Relaxed structures: Mn2InGa

In Mn2InGa, every Ga atom was replaced by Al, Ge or Sn. Each began in the structure of Mn2InGa, and the atoms and the lattice relaxed within its symmetry.

Mn2InGa (P4/mmm), spin-polarized, relaxed in PBEsol (our DFT code):
{"group": "P4/mmm", "cell": {"a": 2.813, "c": 7.283}, "sites": [["Ga", "1d", 0.5, 0.5, 0.5], ["In", "1c", 0.5, 0.5, 0], ["Mn", "2g", 0, 0, 0.2771]]}

Mn2InGa (P4/mmm), spin-polarized, relaxed in rev-vdW-DF2 (VASP):
{"group": "P4/mmm", "cell": {"a": 2.835, "c": 7.336}, "sites": [["Ga", "1d", 0.5, 0.5, 0.5], ["In", "1c", 0.5, 0.5, 0], ["Mn", "2g", 0, 0, 0.2774]]}

Mn2InGa (P4/mmm), spin-polarized, relaxed in r2SCAN (our DFT code) (doubtful):
{"group": "P4/mmm", "cell": {"a": 2.9, "c": 7.786}, "sites": [["Ga", "1d", 0.5, 0.5, 0.5], ["In", "1c", 0.5, 0.5, 0], ["Mn", "2g", 0, 0, 0.2725]]}

Mn2InGa (P4/mmm), spin-polarized, relaxed in SCAN+rVV10 (VASP) (doubtful):
{"group": "P4/mmm", "cell": {"a": 2.869, "c": 7.613}, "sites": [["Ga", "1d", 0.5, 0.5, 0.5], ["In", "1c", 0.5, 0.5, 0], ["Mn", "2g", 0, 0, 0.2734]]}

Mn2InGa (P4/mmm), spin-polarized, relaxed in HSE06 (our DFT code) (doubtful):
{"group": "P4/mmm", "cell": {"a": 2.989, "c": 8.194}, "sites": [["Ga", "1d", 0.5, 0.5, 0.5], ["In", "1c", 0.5, 0.5, 0], ["Mn", "2g", 0, 0, 0.2683]]}

Mn2InAl (P4/mmm), spin-polarized, relaxed in rev-vdW-DF2 (VASP):
{"group": "P4/mmm", "cell": {"a": 2.837, "c": 7.292}, "sites": [["Al", "1d", 0.5, 0.5, 0.5], ["In", "1c", 0.5, 0.5, 0], ["Mn", "2g", 0, 0, 0.2767]]}

Mn2InAl (P4/mmm), spin-polarized, relaxed in r2SCAN (our DFT code) (doubtful):
{"group": "P4/mmm", "cell": {"a": 2.88, "c": 7.793}, "sites": [["Al", "1d", 0.5, 0.5, 0.5], ["In", "1c", 0.5, 0.5, 0], ["Mn", "2g", 0, 0, 0.2712]]}

Mn2InAl (P4/mmm), spin-polarized, relaxed in SCAN+rVV10 (VASP) (doubtful):
{"group": "P4/mmm", "cell": {"a": 2.865, "c": 7.666}, "sites": [["Al", "1d", 0.5, 0.5, 0.5], ["In", "1c", 0.5, 0.5, 0], ["Mn", "2g", 0, 0, 0.2728]]}

Mn2InAl (P4/mmm), spin-polarized, relaxed in HSE06 (our DFT code) (doubtful):
{"group": "P4/mmm", "cell": {"a": 2.974, "c": 8.161}, "sites": [["Al", "1d", 0.5, 0.5, 0.5], ["In", "1c", 0.5, 0.5, 0], ["Mn", "2g", 0, 0, 0.2692]]}

Mn2InGe (P4/mmm), spin-polarized, relaxed in rev-vdW-DF2 (VASP):
{"group": "P4/mmm", "cell": {"a": 2.935, "c": 6.788}, "sites": [["Ge", "1d", 0.5, 0.5, 0.5], ["In", "1c", 0.5, 0.5, 0], ["Mn", "2g", 0, 0, 0.2942]]}

Mn2InGe (P4/mmm), spin-polarized, relaxed in SCAN+rVV10 (VASP) (doubtful):
{"group": "P4/mmm", "cell": {"a": 2.88, "c": 7.646}, "sites": [["Ge", "1d", 0.5, 0.5, 0.5], ["In", "1c", 0.5, 0.5, 0], ["Mn", "2g", 0, 0, 0.2753]]}

Mn2InGe (P4/mmm), spin-polarized, relaxed in HSE06 (our DFT code) (doubtful):
{"group": "P4/mmm", "cell": {"a": 3.059, "c": 8.052}, "sites": [["Ge", "1d", 0.5, 0.5, 0.5], ["In", "1c", 0.5, 0.5, 0], ["Mn", "2g", 0, 0, 0.2696]]}

Mn2InSn (P4/mmm), spin-polarized, not the ground state, relaxed in PBEsol (our DFT code):
{"group": "P4/mmm", "cell": {"a": 2.969, "c": 7.593}, "sites": [["In", "1c", 0.5, 0.5, 0], ["Mn", "2g", 0, 0, 0.255], ["Sn", "1d", 0.5, 0.5, 0.5]]}

Mn2InSn (P4/mmm), spin-polarized, not the ground state, relaxed in rev-vdW-DF2 (VASP):
{"group": "P4/mmm", "cell": {"a": 2.999, "c": 7.661}, "sites": [["In", "1c", 0.5, 0.5, 0], ["Mn", "2g", 0, 0, 0.2543], ["Sn", "1d", 0.5, 0.5, 0.5]]}

Mn2InSn (P4/mmm), spin-polarized, not the ground state, relaxed in r2SCAN (our DFT code) (doubtful):
{"group": "P4/mmm", "cell": {"a": 3.056, "c": 8.258}, "sites": [["In", "1c", 0.5, 0.5, 0], ["Mn", "2g", 0, 0, 0.2472], ["Sn", "1d", 0.5, 0.5, 0.5]]}

Mn2InSn (P4/mmm), spin-polarized, not the ground state, relaxed in HSE06 (our DFT code) (doubtful):
{"group": "P4/mmm", "cell": {"a": 3.157, "c": 8.447}, "sites": [["In", "1c", 0.5, 0.5, 0], ["Mn", "2g", 0, 0, 0.2482], ["Sn", "1d", 0.5, 0.5, 0.5]]}

Mn2InAl (P4/mmm), held on the lattice of Mn2InGa, spin-polarized, relaxed in PBEsol (our DFT code):
{"group": "P4/mmm", "cell": {"a": 2.813, "c": 7.283}, "sites": [["Al", "1d", 0.5, 0.5, 0.5], ["In", "1c", 0.5, 0.5, 0], ["Mn", "2g", 0, 0, 0.2756]]}

Mn2InAl (P4/mmm), held on the lattice of Mn2InGa, spin-polarized, relaxed in rev-vdW-DF2 (VASP):
{"group": "P4/mmm", "cell": {"a": 2.835, "c": 7.336}, "sites": [["Al", "1d", 0.5, 0.5, 0.5], ["In", "1c", 0.5, 0.5, 0], ["Mn", "2g", 0, 0, 0.2765]]}

Mn2InAl (P4/mmm), held on the lattice of Mn2InGa, spin-polarized, relaxed in r2SCAN (our DFT code) (doubtful):
{"group": "P4/mmm", "cell": {"a": 2.899, "c": 7.788}, "sites": [["Al", "1d", 0.5, 0.5, 0.5], ["In", "1c", 0.5, 0.5, 0], ["Mn", "2g", 0, 0, 0.2713]]}

Mn2InAl (P4/mmm), held on the lattice of Mn2InGa, spin-polarized, relaxed in SCAN+rVV10 (VASP) (doubtful):
{"group": "P4/mmm", "cell": {"a": 2.869, "c": 7.615}, "sites": [["Al", "1d", 0.5, 0.5, 0.5], ["In", "1c", 0.5, 0.5, 0], ["Mn", "2g", 0, 0, 0.2729]]}

Mn2InAl (P4/mmm), held on the lattice of Mn2InGa, spin-polarized, relaxed in HSE06 (our DFT code) (doubtful):
{"group": "P4/mmm", "cell": {"a": 2.989, "c": 8.195}, "sites": [["Al", "1d", 0.5, 0.5, 0.5], ["In", "1c", 0.5, 0.5, 0], ["Mn", "2g", 0, 0, 0.2693]]}
